Relaxed structures: TiCuAl4

In TiCuAl4, one Cu atom in 4 was replaced by Ni, Zn or Au. All runs used one cell of 24 atoms, in which the atoms and the lattice relaxed.

Ni substituting for Cu in TiCuAl4 (I4/mmm), 1 in 4, relaxed in PBEsol (GPAW):
{"group": "I4/mmm", "cell": {"a": 8.947, "c": 10.888}, "sites": [["Al", "16n", 0, 0.2483, 0.3773], ["Al", "16n", 0, 0.2501, 0.126], ["Cu", "2a", 0, 0, 0], ["Cu", "4d", 0, 0.5, 0.25], ["Ni", "2b", 0, 0, 0.5], ["Ti", "4c", 0, 0.5, 0], ["Ti", "4e", 0, 0, 0.2526]]}

Zn substituting for Cu in TiCuAl4 (I4/mmm), 1 in 4, relaxed in PBEsol (GPAW):
{"group": "I4/mmm", "cell": {"a": 8.97, "c": 10.992}, "sites": [["Al", "16n", 0, 0.2491, 0.1244], ["Al", "16n", 0, 0.2538, 0.3726], ["Cu", "2a", 0, 0, 0], ["Cu", "4d", 0, 0.5, 0.25], ["Ti", "4c", 0, 0.5, 0], ["Ti", "4e", 0, 0, 0.252], ["Zn", "2b", 0, 0, 0.5]]}

Au substituting for Cu in TiCuAl4 (I4/mmm), 1 in 4, relaxed in PBEsol (GPAW):
{"group": "I4/mmm", "cell": {"a": 9.008, "c": 10.987}, "sites": [["Al", "16n", 0, 0.2499, 0.1242], ["Al", "16n", 0, 0.2557, 0.3725], ["Au", "2b", 0, 0, 0.5], ["Cu", "2a", 0, 0, 0], ["Cu", "4d", 0, 0.5, 0.25], ["Ti", "4c", 0, 0.5, 0], ["Ti", "4e", 0, 0, 0.2487]]}
